Relaxed structures: In4AlAs2Sb3

One point defect at a time was put into In4AlAs2Sb3: Sb-on-As antisite (next to 3 Al and 1 In); In vacancy (site 3 of 4); Al interstitial. The perfect cell has 30 atoms. Its lattice was held, and the atoms relaxed.

In4AlAs2Sb3 (Cm), relaxed in PBEsol (VASP):
{"group": "Cm", "cell": {"a": 7.683, "b": 4.436, "c": 18.324, "beta": 98.03}, "sites": [["Al", "2a", 0.0051, 0, 0.0154], ["As", "2a", 0.2461, 0.5, 0.2383], ["As", "2a", 0.3492, 0, 0.0479], ["In", "2a", 0.1033, 0.5, 0.8098], ["In", "2a", 0.1988, 0, 0.5961], ["In", "2a", 0.2941, 0.5, 0.3826], ["In", "2a", 0.3982, 0, 0.1945], ["Sb", "2a", 0.0519, 0.5, 0.6552], ["Sb", "2a", 0.1473, 0, 0.4421], ["Sb", "2a", 0.4559, 0.5, 0.8679]]}

A neutral Sb-on-As antisite (next to 3 Al and 1 In) in In4AlAs2Sb3 (Cm), 30-atom cell, relaxed in PBEsol (VASP):
30
Lattice="6.6541 -3.8417 0 6.6541 3.8417 0 -2.218 1.2806 18.1446" pbc="T T T"
Al 4.435 -0.139 0.223
Al 0.12 0.07 0.223
Al 8.752 0.069 0.222
As 6.654 -1.279 0.879
Sb 4.435 2.561 0.851
As 8.871 2.561 0.879
In 6.655 -1.28 3.548
In 8.872 2.56 3.548
In 4.435 2.562 3.647
As 4.438 -2.545 4.365
As 2.205 1.271 4.365
As 6.665 1.274 4.365
In 4.443 -2.537 6.977
In 2.2 1.262 6.977
In 6.665 1.274 6.977
Sb 4.436 0.016 8.045
Sb 8.886 -0.008 8.013
Sb 6.64 3.834 8.045
In 4.437 0.004 10.834
In 8.877 -0.003 10.792
In 6.651 3.839 10.834
Sb 6.667 -1.275 11.868
Sb 8.874 2.547 11.868
Sb 4.426 2.567 11.882
In 6.664 -1.274 14.661
In 8.872 2.549 14.661
In 4.425 2.568 14.674
Sb 4.453 -2.548 15.707
Sb 2.215 1.26 15.707
Sb 6.638 1.29 15.706

A neutral In vacancy (site 3 of 4) in In4AlAs2Sb3 (Cm), 30-atom cell, spin-polarized, relaxed in PBEsol (VASP):
29
Lattice="6.6541 -3.8417 0 6.6541 3.8417 0 -2.218 1.2806 18.1446" pbc="T T T"
Al 4.436 0.001 0.331
Al 8.869 0.002 0.307
Al 6.653 3.841 0.331
As 6.655 -1.269 0.957
As 4.442 2.557 0.955
As 8.863 2.555 0.957
In 6.658 -1.205 3.678
In 4.504 2.522 3.673
In 8.808 2.52 3.678
As 2.223 1.279 4.419
As 11.094 1.277 4.419
As 6.654 1.281 4.719
In 2.224 1.278 7.11
In 11.095 1.277 7.11
Sb 4.936 0.277 7.809
Sb 8.377 0.286 7.802
Sb 6.664 3.27 7.809
In 4.466 0.021 10.621
In 8.837 0.02 10.615
In 6.651 3.805 10.621
Sb 2.243 -1.267 11.79
Sb 6.655 -1.309 11.79
Sb 4.407 2.578 11.794
In 2.228 -1.27 14.619
In 6.65 -1.295 14.619
In 4.417 2.572 14.627
Sb 6.653 1.281 15.715
Sb 4.433 -2.555 15.755
Sb 2.211 1.28 15.755

A neutral Al interstitial in In4AlAs2Sb3 (Cm), 30-atom cell, relaxed in PBEsol (VASP):
31
Lattice="6.6541 -3.8417 0 6.6541 3.8417 0 -2.218 1.2806 18.1446" pbc="T T T"
Al 8.827 -0.055 0.061
Al 4.621 -0.048 0.062
Al 1.416 0.341 0.71
Al 12.086 0.369 0.676
As 6.723 -1.022 0.838
As 3.047 -1.746 0.941
As 3.797 2.127 0.923
In 6.721 -1.323 3.501
In 4.438 2.441 3.532
In 9.026 2.423 3.541
As 2.234 1.15 4.32
As 6.726 1.238 4.259
As 11.224 1.15 4.366
In 6.727 1.225 6.9
In 2.242 1.157 6.955
In 11.205 1.162 7.008
Sb 4.514 -0.066 7.969
Sb 8.923 -0.095 7.97
Sb 6.734 3.723 8.104
In 8.927 -0.053 10.783
In 4.508 0 10.783
In 6.728 3.777 10.902
Sb 2.339 -1.342 11.868
Sb 6.69 -1.313 11.865
Sb 4.476 2.555 11.922
In 2.438 -1.329 14.681
In 6.567 -1.307 14.681
In 4.482 2.724 14.75
Sb 2.248 1.289 15.579
Sb 6.735 1.31 15.576
Sb 4.509 -2.533 16.18
